Relaxed structures: Sr2TaNbN2O4

Hydrostatic pressure was applied to Sr2TaNbN2O4. The atoms and the lattice relaxed at each pressure.

Sr2TaNbN2O4 (P4cc), at 2.5 GPa, relaxed in HSE06 (VASP):
{"group": "P4cc", "cell": {"a": 5.552, "c": 8.444}, "sites": [["N", "2a", 0, 0, 0.0208], ["N", "2b", 0.5, 0.5, 0.0242], ["Nb", "2b", 0.5, 0.5, 0.2388], ["O", "8d", 0.2019, 0.2981, 0.7682], ["Sr", "4c", 0, 0.5, 0.0026], ["Ta", "2a", 0, 0, 0.242]]}

Sr2TaNbN2O4 (P4cc), at 2.5 GPa, relaxed in PBEsol (VASP):
{"group": "P4cc", "cell": {"a": 5.535, "c": 8.369}, "sites": [["N", "2a", 0, 0, 0.0177], ["N", "2b", 0.5, 0.5, 0.0204], ["Nb", "2b", 0.5, 0.5, 0.2417], ["O", "8d", 0.1954, 0.3045, 0.7666], ["Sr", "4c", 0, 0.5, 0.0061], ["Ta", "2a", 0, 0, 0.2456]]}

Sr2TaNbN2O4 (P4cc), at 2.5 GPa, relaxed in r2SCAN (VASP):
{"group": "P4cc", "cell": {"a": 5.564, "c": 8.461}, "sites": [["N", "2a", 0, 0, 0.0204], ["N", "2b", 0.5, 0.5, 0.0232], ["Nb", "2b", 0.5, 0.5, 0.2395], ["O", "8d", 0.1989, 0.3004, 0.7677], ["Sr", "4c", 0, 0.5, 0.0037], ["Ta", "2a", 0, 0, 0.2425]]}

Sr2TaNbN2O4 (P4cc), at 5 GPa, relaxed in HSE06 (VASP):
{"group": "P4cc", "cell": {"a": 5.53, "c": 8.375}, "sites": [["N", "2a", 0, 0, 0.0195], ["N", "2b", 0.5, 0.5, 0.0227], ["Nb", "2b", 0.5, 0.5, 0.2395], ["O", "8d", 0.1998, 0.3002, 0.7677], ["Sr", "4c", 0, 0.5, 0.0041], ["Ta", "2a", 0, 0, 0.243]]}

Sr2TaNbN2O4 (P4cc), at 5 GPa, relaxed in PBEsol (VASP):
{"group": "P4cc", "cell": {"a": 5.511, "c": 8.316}, "sites": [["N", "2a", 0, 0, 0.0168], ["N", "2b", 0.5, 0.5, 0.0192], ["Nb", "2b", 0.5, 0.5, 0.2424], ["O", "8d", 0.1936, 0.3064, 0.7662], ["Sr", "4c", 0, 0.5, 0.0069], ["Ta", "2a", 0, 0, 0.2467]]}

Sr2TaNbN2O4 (P4cc), at 5 GPa, relaxed in r2SCAN (VASP):
{"group": "P4cc", "cell": {"a": 5.542, "c": 8.394}, "sites": [["N", "2a", 0, 0, 0.0191], ["N", "2b", 0.5, 0.5, 0.0218], ["Nb", "2b", 0.5, 0.5, 0.2403], ["O", "8d", 0.1971, 0.3024, 0.7672], ["Sr", "4c", 0, 0.5, 0.005], ["Ta", "2a", 0, 0, 0.2436]]}

Sr2TaNbN2O4 (P4cc), at 7.5 GPa, relaxed in HSE06 (VASP):
{"group": "P4cc", "cell": {"a": 5.508, "c": 8.319}, "sites": [["N", "2a", 0, 0, 0.0185], ["N", "2b", 0.5, 0.5, 0.0215], ["Nb", "2b", 0.5, 0.5, 0.2401], ["O", "8d", 0.1981, 0.3021, 0.7673], ["Sr", "4c", 0, 0.5, 0.0052], ["Ta", "2a", 0, 0, 0.2439]]}

Sr2TaNbN2O4 (P4cc), at 7.5 GPa, relaxed in PBEsol (VASP):
{"group": "P4cc", "cell": {"a": 5.488, "c": 8.271}, "sites": [["N", "2a", 0, 0, 0.016], ["N", "2b", 0.5, 0.5, 0.0182], ["Nb", "2b", 0.5, 0.5, 0.243], ["O", "8d", 0.192, 0.3081, 0.7659], ["Sr", "4c", 0, 0.5, 0.0076], ["Ta", "2a", 0, 0, 0.2477]]}

Sr2TaNbN2O4 (P4cc), at 7.5 GPa, relaxed in r2SCAN (VASP):
{"group": "P4cc", "cell": {"a": 5.52, "c": 8.34}, "sites": [["N", "2a", 0, 0, 0.0181], ["N", "2b", 0.5, 0.5, 0.0207], ["Nb", "2b", 0.5, 0.5, 0.2409], ["O", "8d", 0.1955, 0.3041, 0.7669], ["Sr", "4c", 0, 0.5, 0.0059], ["Ta", "2a", 0, 0, 0.2446]]}
